Relaxed structures: TaTiCo3Cu

A uniaxial stress strained TaTiCo3Cu along [0001]. Positive strain is tensile. Indices refer to the conventional cell of the ordered crystal (R3m). On the cubic axes of the simpler crystal in which Co and Cu aren't told apart, [0001] is of the type <111>. The atoms and the rest of the lattice relaxed, so that the only stress is the imposed one.

TaTiCo3Cu (R3m), relaxed in r2SCAN+SOC:
{"group": "R3m", "cell": {"a": 4.761, "c": 11.331}, "sites": [["Co", "9b", 0.0006, 0.5003, 0.1241], ["Cu", "3a", 0, 0, 0.6239], ["Ta", "3a", 0, 0, 0.0007], ["Ti", "3a", 0, 0, 0.2529]]}

TaTiCo3Cu (R3m), relaxed in HSE06:
{"group": "R3m", "cell": {"a": 4.796, "c": 11.167}, "sites": [["Co", "9b", 0.0012, 0.5006, 0.124], ["Cu", "3a", 0, 0, 0.6241], ["Ta", "3a", 0, 0, 0.9964], ["Ti", "3a", 0, 0, 0.2576]]}

TaTiCo3Cu (R3m), relaxed in HISS+SOC:
{"group": "R3m", "cell": {"a": 4.8, "c": 11.097}, "sites": [["Co", "9b", 0.0015, 0.5008, 0.1241], ["Cu", "3a", 0, 0, 0.6243], ["Ta", "3a", 0, 0, 0.9946], ["Ti", "3a", 0, 0, 0.259]]}

TaTiCo3Cu (R3m), +0.8% uniaxial strain along [0001], relaxed in r2SCAN:
{"group": "R3m", "cell": {"a": 4.751, "c": 11.422}, "sites": [["Co", "9b", 0.0007, 0.5003, 0.1241], ["Cu", "3a", 0, 0, 0.6239], ["Ta", "3a", 0, 0, 0.0014], ["Ti", "3a", 0, 0, 0.2525]]}

TaTiCo3Cu (R3m), +0.8% uniaxial strain along [0001], relaxed in PBEsol:
{"group": "R3m", "cell": {"a": 4.728, "c": 11.399}, "sites": [["Co", "9b", 0.0006, 0.5003, 0.124], ["Cu", "3a", 0, 0, 0.6238], ["Ta", "3a", 0, 0, 0.0019], ["Ti", "3a", 0, 0, 0.2523]]}

TaTiCo3Cu (R3m), +0.8% uniaxial strain along [0001], relaxed in r2SCAN+SOC:
{"group": "R3m", "cell": {"a": 4.751, "c": 11.421}, "sites": [["Co", "9b", 0.0006, 0.5003, 0.1241], ["Cu", "3a", 0, 0, 0.6239], ["Ta", "3a", 0, 0, 0.0014], ["Ti", "3a", 0, 0, 0.2524]]}

TaTiCo3Cu (R3m), +0.8% uniaxial strain along [0001], relaxed in HSE06:
{"group": "R3m", "cell": {"a": 4.784, "c": 11.255}, "sites": [["Co", "9b", 0.0012, 0.5006, 0.124], ["Cu", "3a", 0, 0, 0.624], ["Ta", "3a", 0, 0, 0.9971], ["Ti", "3a", 0, 0, 0.2569]]}

TaTiCo3Cu (R3m), +0.8% uniaxial strain along [0001], relaxed in HISS+SOC:
{"group": "R3m", "cell": {"a": 4.788, "c": 11.184}, "sites": [["Co", "9b", 0.0016, 0.5008, 0.1241], ["Cu", "3a", 0, 0, 0.6243], ["Ta", "3a", 0, 0, 0.995], ["Ti", "3a", 0, 0, 0.2583]]}

TaTiCo3Cu (R3m), +1.6% uniaxial strain along [0001], relaxed in r2SCAN:
{"group": "R3m", "cell": {"a": 4.741, "c": 11.512}, "sites": [["Co", "9b", 0.0006, 0.5003, 0.1241], ["Cu", "3a", 0, 0, 0.6238], ["Ta", "3a", 0, 0, 0.0021], ["Ti", "3a", 0, 0, 0.2519]]}

TaTiCo3Cu (R3m), +1.6% uniaxial strain along [0001], relaxed in PBEsol:
{"group": "R3m", "cell": {"a": 4.719, "c": 11.489}, "sites": [["Co", "9b", 0.0005, 0.5002, 0.124], ["Cu", "3a", 0, 0, 0.6237], ["Ta", "3a", 0, 0, 0.0025], ["Ti", "3a", 0, 0, 0.2518]]}

TaTiCo3Cu (R3m), +1.6% uniaxial strain along [0001], relaxed in r2SCAN+SOC:
{"group": "R3m", "cell": {"a": 4.741, "c": 11.511}, "sites": [["Co", "9b", 0.0005, 0.5003, 0.1241], ["Cu", "3a", 0, 0, 0.6238], ["Ta", "3a", 0, 0, 0.0021], ["Ti", "3a", 0, 0, 0.2518]]}

TaTiCo3Cu (R3m), +1.6% uniaxial strain along [0001], relaxed in HSE06:
{"group": "R3m", "cell": {"a": 4.772, "c": 11.344}, "sites": [["Co", "9b", 0.0012, 0.5006, 0.1239], ["Cu", "3a", 0, 0, 0.624], ["Ta", "3a", 0, 0, 0.9981], ["Ti", "3a", 0, 0, 0.2562]]}

TaTiCo3Cu (R3m), +1.6% uniaxial strain along [0001], relaxed in HISS+SOC:
{"group": "R3m", "cell": {"a": 4.777, "c": 11.273}, "sites": [["Co", "9b", 0.0015, 0.5008, 0.1241], ["Cu", "3a", 0, 0, 0.6243], ["Ta", "3a", 0, 0, 0.9957], ["Ti", "3a", 0, 0, 0.2575]]}

TaTiCo3Cu (R3m), +2.4% uniaxial strain along [0001], relaxed in r2SCAN:
{"group": "R3m", "cell": {"a": 4.732, "c": 11.603}, "sites": [["Co", "9b", 0.0006, 0.5003, 0.124], ["Cu", "3a", 0, 0, 0.6237], ["Ta", "3a", 0, 0, 0.003], ["Ti", "3a", 0, 0, 0.2513]]}

TaTiCo3Cu (R3m), +2.4% uniaxial strain along [0001], relaxed in PBEsol:
{"group": "R3m", "cell": {"a": 4.709, "c": 11.58}, "sites": [["Co", "9b", 0.1669, 0.3337, 0.2094], ["Cu", "3a", 0, 0, 0.3764], ["Ta", "3a", 0, 0, 0.9967], ["Ti", "3a", 0, 0, 0.7487]]}

TaTiCo3Cu (R3m), +2.4% uniaxial strain along [0001], relaxed in r2SCAN+SOC:
{"group": "R3m", "cell": {"a": 4.731, "c": 11.602}, "sites": [["Co", "9b", 0.0005, 0.5002, 0.124], ["Cu", "3a", 0, 0, 0.6237], ["Ta", "3a", 0, 0, 0.0029], ["Ti", "3a", 0, 0, 0.2513]]}

TaTiCo3Cu (R3m), +2.4% uniaxial strain along [0001], relaxed in HSE06:
{"group": "R3m", "cell": {"a": 4.759, "c": 11.434}, "sites": [["Co", "9b", 0.0012, 0.5006, 0.1238], ["Cu", "3a", 0, 0, 0.6238], ["Ta", "3a", 0, 0, 0.9996], ["Ti", "3a", 0, 0, 0.2553]]}

TaTiCo3Cu (R3m), +2.4% uniaxial strain along [0001], relaxed in HISS+SOC:
{"group": "R3m", "cell": {"a": 4.764, "c": 11.361}, "sites": [["Co", "9b", 0.0016, 0.5008, 0.1241], ["Cu", "3a", 0, 0, 0.6243], ["Ta", "3a", 0, 0, 0.9968], ["Ti", "3a", 0, 0, 0.2565]]}

TaTiCo3Cu (R3m), +2.4% uniaxial strain along [0001], other dimensions held, relaxed in r2SCAN:
{"group": "R3m", "cell": {"a": 4.762, "c": 11.603}, "sites": [["Co", "9b", 0.0005, 0.5003, 0.1239], ["Cu", "3a", 0, 0, 0.6236], ["Ta", "3a", 0, 0, 0.0026], ["Ti", "3a", 0, 0, 0.252]]}

TaTiCo3Cu (R3m), +2.4% uniaxial strain along [0001], other dimensions held, relaxed in PBEsol:
{"group": "R3m", "cell": {"a": 4.738, "c": 11.58}, "sites": [["Co", "9b", 0.0004, 0.5002, 0.1238], ["Cu", "3a", 0, 0, 0.6235], ["Ta", "3a", 0, 0, 0.0031], ["Ti", "3a", 0, 0, 0.2519]]}

TaTiCo3Cu (R3m), +2.4% uniaxial strain along [0001], other dimensions held, relaxed in r2SCAN+SOC:
{"group": "R3m", "cell": {"a": 4.761, "c": 11.602}, "sites": [["Co", "9b", 0.0005, 0.5002, 0.1239], ["Cu", "3a", 0, 0, 0.6237], ["Ta", "3a", 0, 0, 0.0026], ["Ti", "3a", 0, 0, 0.2519]]}

TaTiCo3Cu (R3m), +2.4% uniaxial strain along [0001], other dimensions held, relaxed in HSE06:
{"group": "R3m", "cell": {"a": 4.796, "c": 11.434}, "sites": [["Co", "9b", 0.0012, 0.5006, 0.1238], ["Cu", "3a", 0, 0, 0.6239], ["Ta", "3a", 0, 0, 0.9982], ["Ti", "3a", 0, 0, 0.2565]]}

TaTiCo3Cu (R3m), +2.4% uniaxial strain along [0001], other dimensions held, relaxed in HISS+SOC:
{"group": "R3m", "cell": {"a": 4.799, "c": 11.361}, "sites": [["Co", "9b", 0.0016, 0.5008, 0.1242], ["Cu", "3a", 0, 0, 0.6245], ["Ta", "3a", 0, 0, 0.9951], ["Ti", "3a", 0, 0, 0.2579]]}
